Relaxed structures: PdAu2In3

Biaxial strain was applied to PdAu2In3 in the (100) plane. Positive strain is tensile. Indices refer to the conventional cell of the ordered crystal (Cmmm). The atoms and the rest of the lattice relaxed, so that the only stress is the imposed one.

PdAu2In3 (Cmmm), -1% biaxial strain in the (100) plane, relaxed in r2SCAN (VASP):
{"group": "Cmmm", "cell": {"a": 9.611, "b": 14.34, "c": 3.752}, "sites": [["Au", "2a", 0, 0, 0], ["Au", "2b", 0, 0.5, 0], ["Au", "4f", 0.25, 0.25, 0.5], ["In", "4j", 0, 0.349, 0.5], ["In", "8p", 0.2279, 0.1094, 0], ["Pd", "4j", 0, 0.1487, 0.5]]}

PdAu2In3 (Cmmm), -1% biaxial strain in the (100) plane, relaxed in PBEsol (VASP):
{"group": "Cmmm", "cell": {"a": 9.58, "b": 14.395, "c": 3.623}, "sites": [["Au", "2a", 0, 0, 0], ["Au", "2b", 0, 0.5, 0], ["Au", "4f", 0.25, 0.25, 0.5], ["In", "4j", 0, 0.3469, 0.5], ["In", "8p", 0.2283, 0.1074, 0], ["Pd", "4j", 0, 0.1496, 0.5]]}

PdAu2In3 (Cmmm), -2% biaxial strain in the (100) plane, relaxed in r2SCAN (VASP):
{"group": "Cmmm", "cell": {"a": 9.705, "b": 14.195, "c": 3.714}, "sites": [["Au", "2a", 0, 0, 0], ["Au", "2b", 0, 0.5, 0], ["Au", "4f", 0.25, 0.25, 0.5], ["In", "4j", 0, 0.3481, 0.5], ["In", "8p", 0.2281, 0.1083, 0], ["Pd", "4j", 0, 0.1498, 0.5]]}

PdAu2In3 (Cmmm), -2% biaxial strain in the (100) plane, relaxed in PBEsol (VASP):
{"group": "Cmmm", "cell": {"a": 9.675, "b": 14.249, "c": 3.586}, "sites": [["Au", "2a", 0, 0, 0], ["Au", "2b", 0, 0.5, 0], ["Au", "4f", 0.25, 0.25, 0.5], ["In", "4j", 0, 0.3461, 0.5], ["In", "8p", 0.2285, 0.1063, 0], ["Pd", "4j", 0, 0.1509, 0.5]]}

PdAu2In3 (Cmmm), -3% biaxial strain in the (100) plane, relaxed in r2SCAN (VASP):
{"group": "Cmmm", "cell": {"a": 9.808, "b": 14.051, "c": 3.676}, "sites": [["Au", "2a", 0, 0, 0], ["Au", "2b", 0, 0.5, 0], ["Au", "4f", 0.25, 0.25, 0.5], ["In", "4j", 0, 0.3474, 0.5], ["In", "8p", 0.2284, 0.1072, 0], ["Pd", "4j", 0, 0.1509, 0.5]]}

PdAu2In3 (Cmmm), -3% biaxial strain in the (100) plane, relaxed in PBEsol (VASP):
{"group": "Cmmm", "cell": {"a": 9.787, "b": 14.104, "c": 3.549}, "sites": [["Au", "2a", 0, 0, 0], ["Au", "2b", 0, 0.5, 0], ["Au", "4f", 0.25, 0.25, 0.5], ["In", "4j", 0, 0.3456, 0.5], ["In", "8p", 0.2282, 0.1052, 0], ["Pd", "4j", 0, 0.1522, 0.5]]}

PdAu2In3 (Cmmm), -3% biaxial strain in the (100) plane, other dimensions held, relaxed in r2SCAN (VASP):
{"group": "Cmmm", "cell": {"a": 9.518, "b": 14.051, "c": 3.676}, "sites": [["Au", "2a", 0, 0, 0], ["Au", "2b", 0, 0.5, 0], ["Au", "4f", 0.25, 0.25, 0.5], ["In", "4j", 0, 0.3482, 0.5], ["In", "8p", 0.2311, 0.1076, 0], ["Pd", "4j", 0, 0.1487, 0.5]]}

PdAu2In3 (Cmmm), -3% biaxial strain in the (100) plane, other dimensions held, relaxed in PBEsol (VASP):
{"group": "Cmmm", "cell": {"a": 9.492, "b": 14.104, "c": 3.549}, "sites": [["Au", "2a", 0, 0, 0], ["Au", "2b", 0, 0.5, 0], ["Au", "4f", 0.25, 0.25, 0.5], ["In", "4j", 0, 0.3462, 0.5], ["In", "8p", 0.2314, 0.1056, 0], ["Pd", "4j", 0, 0.15, 0.5]]}
